Relaxed structures: HfVO4

In HfVO4, one V atom in 6 was replaced by Al, Sc or Bi. All runs used one cell of 36 atoms, in which the atoms and the lattice relaxed.

Al substituting for V in HfVO4 (C2/m), 1 in 6, spin-polarized, relaxed in HSE06:
36
Lattice="1.9447 -3.8457 -6.3676 -4.3554 1.9241 -6.3515 6.2914 5.7603 -0.0145" pbc="T T T"
V 1.022 -0.018 -11.391
O -0.925 0.022 -11.289
Hf -1.514 -1.921 -11.145
O 1.374 0.022 -9.775
O 1.363 3.874 -9.814
O 4.52 3.847 -9.302
O 0.446 1.931 -7.87
O 0.397 -1.907 -7.775
Hf 0.994 0.006 -7.716
V -1.582 1.903 -7.679
Hf 1.057 3.826 -7.728
Al 4.771 3.761 -7.562
O -1.183 0.149 -7.286
O 5.168 1.886 -7.284
O -1.149 3.759 -7.296
O 2.931 0 -7.16
O -3.258 1.962 -7.179
O 2.968 3.803 -7.149
O 0.923 0.04 -5.615
O 7.275 1.9 -5.634
O 0.932 3.827 -5.63
O 5.011 3.849 -5.577
O 5.021 -0.012 -5.507
O -1.3 1.927 -5.333
Hf 2.858 0.001 -5.091
V 5.393 1.907 -5.084
Hf 2.848 3.835 -5.057
V -0.927 0.028 -5.009
O 3.438 1.913 -4.889
O 3.427 5.743 -4.937
O -0.576 -0.035 -3.39
O 2.541 3.82 -2.963
O 2.558 -0.01 -2.944
O 4.818 3.833 -1.473
V 2.868 3.838 -1.343
Hf 5.345 5.789 -1.328

Al substituting for V in HfVO4 (C2/m), 1 in 6, spin-polarized, relaxed in PBEsol:
36
Lattice="1.9482 -3.8253 -6.3404 -4.3462 1.9125 -6.3185 6.293 5.7362 -0.0213" pbc="T T T"
O -0.894 0.014 -11.267
Hf -1.51 -1.915 -11.146
O 1.353 3.86 -9.755
O 1.374 0.009 -9.724
O 4.539 3.831 -9.299
O 0.447 1.919 -7.815
O 0.421 -1.913 -7.748
Hf 1.008 -0.007 -7.673
Hf 1.066 3.818 -7.702
V -1.54 1.912 -7.632
Al 4.79 3.814 -7.547
O -1.152 0.055 -7.213
O 5.153 1.872 -7.228
O -1.154 3.808 -7.249
O 2.953 0.015 -7.123
O -3.31 1.922 -7.109
O 2.973 3.801 -7.126
O 0.936 0.029 -5.568
O 7.24 1.889 -5.584
O 0.93 3.818 -5.591
O 5.038 3.819 -5.529
O 5.045 -0.004 -5.44
O -1.25 1.919 -5.358
V 5.405 1.899 -5.09
V -0.913 0.021 -5.037
Hf 2.862 0.003 -5.024
V -0.906 3.813 -5.022
Hf 2.853 3.82 -5.036
O 3.439 1.912 -4.873
O 3.447 5.718 -4.938
O -0.593 -0.038 -3.391
O 2.53 -0.013 -2.962
O 2.528 3.826 -2.965
O 4.807 3.822 -1.471
V 2.857 3.827 -1.329
Hf 5.389 5.754 -1.341

Al substituting for V in HfVO4 (C2/m), 1 in 6, spin-polarized, relaxed in r2SCAN:
36
Lattice="1.9607 -3.8395 -6.3726 -4.3514 1.9214 -6.3446 6.3031 5.751 -0.0268" pbc="T T T"
O -0.902 0.019 -11.3
Hf -1.496 -1.918 -11.149
O 1.403 0.018 -9.767
O 1.396 3.871 -9.804
O 4.545 3.846 -9.319
O 0.459 1.926 -7.874
O 0.413 -1.903 -7.778
Hf 1.017 0.005 -7.718
V -1.577 1.901 -7.673
Hf 1.078 3.82 -7.736
Al 4.794 3.78 -7.573
O -1.175 0.124 -7.281
O 5.185 1.89 -7.295
O -1.146 3.757 -7.297
O 2.95 0.006 -7.167
O -3.267 1.951 -7.171
O 2.988 3.803 -7.163
O 0.94 0.04 -5.613
O 7.299 1.894 -5.643
O 0.947 3.819 -5.632
O 5.034 3.842 -5.587
O 5.044 -0.012 -5.516
O -1.288 1.922 -5.348
Hf 2.873 0 -5.083
V 5.421 1.903 -5.098
Hf 2.864 3.828 -5.063
V -0.909 0.025 -5.011
V -0.904 3.821 -5.027
O 3.455 1.911 -4.892
O 3.444 5.734 -4.944
O -0.561 -0.035 -3.374
O 2.554 -0.015 -2.969
O 2.536 3.817 -2.983
O 4.827 3.826 -1.482
V 2.867 3.835 -1.348
Hf 5.357 5.779 -1.341

Sc substituting for V in HfVO4 (C2/m), 1 in 6, spin-polarized, relaxed in HSE06:
36
Lattice="1.9494 -3.8595 -6.4432 -4.3937 1.9306 -6.4355 6.3431 5.7901 -0.0088" pbc="T T T"
O -0.949 0.025 -11.468
V 1.005 -0.012 -11.484
Hf -1.522 -1.932 -11.419
O 1.32 0.067 -9.867
O 1.341 3.824 -9.901
O 4.392 3.884 -9.596
O 0.56 -1.913 -7.947
O 0.439 1.94 -7.95
Hf 1.039 0.024 -7.779
V -1.572 1.936 -7.804
Hf 1 3.839 -7.77
Sc 4.784 3.869 -7.741
O -1.147 0.175 -7.386
O 5.253 1.854 -7.397
O -1.183 3.758 -7.403
O -3.267 1.92 -7.297
O 2.97 0.066 -7.225
O 2.867 3.832 -7.151
O 0.937 0.017 -5.678
O 7.313 1.92 -5.732
O 0.89 3.845 -5.653
O 5.05 -0.015 -5.567
O 5.04 3.856 -5.475
O -1.303 1.935 -5.385
Hf 2.892 0.008 -5.16
V 5.436 1.925 -5.081
Hf 2.844 3.851 -5.074
V -0.927 0.012 -5.031
O 3.468 5.761 -5.007
O 3.464 1.928 -4.947
O -0.573 -0.034 -3.423
O 2.612 0.002 -2.982
O 2.544 3.832 -2.976
O 4.851 3.835 -1.517
V 2.906 3.871 -1.358
Hf 5.405 5.797 -1.341

Sc substituting for V in HfVO4 (C2/m), 1 in 6, spin-polarized, relaxed in PBEsol:
36
Lattice="1.9488 -3.8444 -6.3993 -4.3875 1.9225 -6.3899 6.3373 5.768 -0.0102" pbc="T T T"
Hf -1.527 -1.925 -11.397
O -0.929 0.015 -11.402
V 1.014 -0.001 -11.431
O 1.311 0.042 -9.794
O 1.326 3.817 -9.823
O 4.367 3.853 -9.561
O 0.557 -1.919 -7.916
O 0.458 1.931 -7.876
Hf 1.043 0.004 -7.707
V -1.517 1.935 -7.718
Hf 0.999 3.843 -7.735
Sc 4.783 3.843 -7.716
O -1.106 0.102 -7.26
O 5.222 1.824 -7.298
O -1.173 3.838 -7.318
O 2.988 0.048 -7.163
O -3.336 1.889 -7.222
O 2.863 3.828 -7.109
O 7.265 1.92 -5.668
O 0.953 0 -5.608
O 0.881 3.854 -5.596
O 5.069 -0.012 -5.464
O -1.265 1.946 -5.415
O 5.056 3.833 -5.419
V -0.922 0.002 -5.067
Hf 2.889 0.007 -5.056
V 5.437 1.924 -5.077
Hf 2.841 3.844 -5.042
O 3.472 5.745 -4.994
O 3.457 1.932 -4.939
O -0.598 -0.012 -3.43
O 2.603 0.002 -2.983
O 2.522 3.831 -2.967
O 4.837 3.837 -1.534
Hf 5.444 5.769 -1.354
V 2.886 3.841 -1.332

Sc substituting for V in HfVO4 (C2/m), 1 in 6, spin-polarized, relaxed in r2SCAN:
36
Lattice="1.9632 -3.8587 -6.4419 -4.3899 1.9282 -6.4224 6.3538 5.7877 -0.0185" pbc="T T T"
O -0.933 0.019 -11.469
V 1.033 -0.011 -11.481
Hf -1.507 -1.934 -11.416
O 1.37 3.815 -9.879
O 1.342 0.067 -9.848
O 4.408 3.885 -9.602
O 0.574 -1.913 -7.944
O 0.454 1.939 -7.937
Hf 1.058 0.022 -7.771
V -1.562 1.937 -7.783
Hf 1.02 3.839 -7.772
Sc 4.805 3.868 -7.746
O -1.136 0.163 -7.359
O 5.269 1.851 -7.393
O -1.18 3.766 -7.389
O -3.277 1.913 -7.285
O 2.986 0.068 -7.224
O 2.884 3.831 -7.156
O 0.955 0.014 -5.666
O 7.333 1.916 -5.735
O 5.071 -0.016 -5.57
O 0.904 3.845 -5.647
O 5.061 3.852 -5.475
O -1.294 1.935 -5.397
Hf 2.904 0.007 -5.141
V 5.463 1.923 -5.091
Hf 2.857 3.849 -5.073
V -0.911 0.008 -5.037
O 3.479 1.929 -4.951
O 3.48 5.759 -5.009
O -0.561 -0.031 -3.409
O 2.617 -0.001 -3.002
O 2.537 3.826 -2.99
O 4.862 3.835 -1.53
V 2.905 3.865 -1.357
Hf 5.418 5.793 -1.354

Bi substituting for V in HfVO4 (C2/m), 1 in 6, spin-polarized, relaxed in HSE06:
36
Lattice="1.9254 -3.9364 -6.5573 -4.4689 1.8953 -6.5447 6.3648 5.8006 0.0882" pbc="T T T"
Hf -1.624 -2.048 -11.801
V 0.977 -0.114 -11.57
O -1.039 -0.113 -11.523
O 1.228 -0.029 -9.979
O 4.08 3.327 -9.957
O 1.248 3.818 -9.976
O 0.694 -1.936 -8.133
O 0.448 1.912 -8.116
Bi 4.635 3.792 -8.051
V -1.53 1.915 -7.969
Hf 0.856 3.838 -7.881
Hf 1.046 -0.014 -7.754
O -1.219 3.828 -7.544
O -3.403 1.845 -7.388
O 5.228 1.764 -7.421
O -1.048 0.213 -7.257
O 3.001 0.015 -7.238
O 2.672 3.662 -7.11
O 7.25 1.942 -5.79
O 0.966 -0.089 -5.687
O 0.731 3.874 -5.615
O 5.06 -0.156 -5.464
O -1.312 2.072 -5.385
O 5 3.802 -5.344
V -0.966 -0.086 -5.168
O 3.471 5.726 -5.181
Hf 2.917 -0.072 -5.133
V 5.44 1.908 -5.053
Hf 2.847 3.819 -5.063
O 3.458 1.881 -4.965
O -0.717 -0.009 -3.53
O 2.604 -0.1 -3.042
O 2.51 3.876 -2.993
O 4.866 3.889 -1.491
V 2.905 3.878 -1.376
Hf 5.5 5.841 -1.301

Bi substituting for V in HfVO4 (C2/m), 1 in 6, spin-polarized, relaxed in PBEsol:
36
Lattice="1.9158 -3.9257 -6.4803 -4.483 1.8968 -6.4831 6.3568 5.7773 0.0988" pbc="T T T"
Hf -1.652 -2.057 -11.681
V 0.89 -0.081 -11.466
O -1.097 -0.117 -11.378
O 4.01 3.212 -9.864
O 1.21 3.818 -9.852
O 1.199 -0.003 -9.844
O 0.719 -1.934 -8.022
O 0.424 1.923 -7.979
Bi 4.646 3.784 -7.989
V -1.537 1.924 -7.783
Hf 1.062 -0.003 -7.708
Hf 0.864 3.833 -7.726
O -1.26 3.829 -7.356
O -1.07 0.182 -7.261
O 5.221 1.748 -7.329
O -3.415 1.817 -7.341
O 3 0.01 -7.154
O 2.709 3.641 -7.072
O 7.22 1.934 -5.7
O 0.94 -0.047 -5.62
O 0.786 3.858 -5.568
O 5.033 -0.082 -5.426
O -1.36 1.97 -5.448
O 5.011 3.788 -5.324
V -0.996 -0.054 -5.152
O 3.447 5.688 -5.167
Hf 2.883 -0.057 -5.037
V 5.417 1.92 -5.008
Hf 2.776 3.802 -5.001
O 3.426 1.889 -4.911
O -0.74 -0.004 -3.493
O 2.647 -0.031 -2.956
O 2.539 3.839 -2.923
O 4.863 3.866 -1.45
V 2.91 3.854 -1.284
Hf 5.491 5.811 -1.292

Bi substituting for V in HfVO4 (C2/m), 1 in 6, spin-polarized, relaxed in r2SCAN:
36
Lattice="1.9657 -3.9394 -6.5452 -4.4545 1.8874 -6.4953 6.3788 5.7833 0.0659" pbc="T T T"
Hf -1.566 -2.069 -11.746
V 1.05 -0.125 -11.542
O -0.991 -0.137 -11.43
O 1.317 -0.032 -9.929
O 4.158 3.176 -9.949
O 1.332 3.815 -9.922
O 0.69 -1.931 -8.114
O 0.467 1.905 -8.098
Bi 4.656 3.781 -8.053
V -1.516 1.912 -7.911
Hf 0.891 3.826 -7.857
Hf 1.083 -0.012 -7.748
O -1.19 3.819 -7.473
O 5.269 1.767 -7.375
O -3.396 1.849 -7.344
O 3.034 0 -7.226
O -1.019 0.203 -7.227
O 2.699 3.583 -7.095
O 7.311 1.947 -5.785
O 1 -0.093 -5.667
O 0.778 3.872 -5.589
O 5.103 -0.163 -5.486
O -1.289 2.053 -5.383
O 5.043 3.782 -5.36
V -0.937 -0.092 -5.162
O 3.507 5.692 -5.219
Hf 2.946 -0.087 -5.118
V 5.494 1.9 -5.07
Hf 2.875 3.794 -5.045
O 3.497 1.861 -4.934
O -0.702 -0.005 -3.501
O 2.591 -0.097 -3.046
O 2.53 3.867 -2.988
O 4.884 3.89 -1.481
V 2.909 3.875 -1.351
Hf 5.508 5.839 -1.319
